ZrW2MoSe8 (P-6m2)

This crystal was built from NbW2MoSe8 (P-6m2; itself made from WSe2 by substitution) by replacing Nb by Zr.

How was it computed?
We optimised the atoms and lattice with plane-wave PBE+D3(BJ) in VASP, keeping the symmetry.

Computing times, on virtual CPUs of a shared server
Method | k-points | One run
PBE+D3(BJ) (VASP) | 12×12×1 | 3.2 min on 4 CPUs
One run is the wall time to compute the 12-atom cell from scratch, at fixed geometry with those k-points, plus any analysis of its bands, orbitals and charges, which differs between methods.

The density of states is a broadened average over interpolated bands, and can be 20% or more from the value at the Fermi level itself.

Where are the atoms?
The crystal is hexagonal (P-6m2). Its primitive cell in extended XYZ format, in Å:
12
Lattice="-1.683 2.9151 0 -1.683 -2.9151 0 0 0 25.4711" pbc="T T T"
Se 0 0 8.085
Se -1.683 0.972 1.786
Se 0 0 4.776
Se -1.683 0.972 23.685
Se 0 0 20.695
Se -1.683 0.972 14.38
Se 0 0 17.386
Se -1.683 0.972 11.091
Zr 0 0 0
Mo 0 0 12.736
W -1.683 0.972 6.431
W -1.683 0.972 19.04

What does the calculation predict?
Property | PBE+D3(BJ)
Formation energy (eV/atom) | −0.690
Volume per atom (Å³) | 20.83
Density of states within 0.4 eV of E_F (states/eV per atom) | 0.19

It has no band gap in PBE+D3(BJ), and the states at the Fermi level are mainly Se p and Zr d.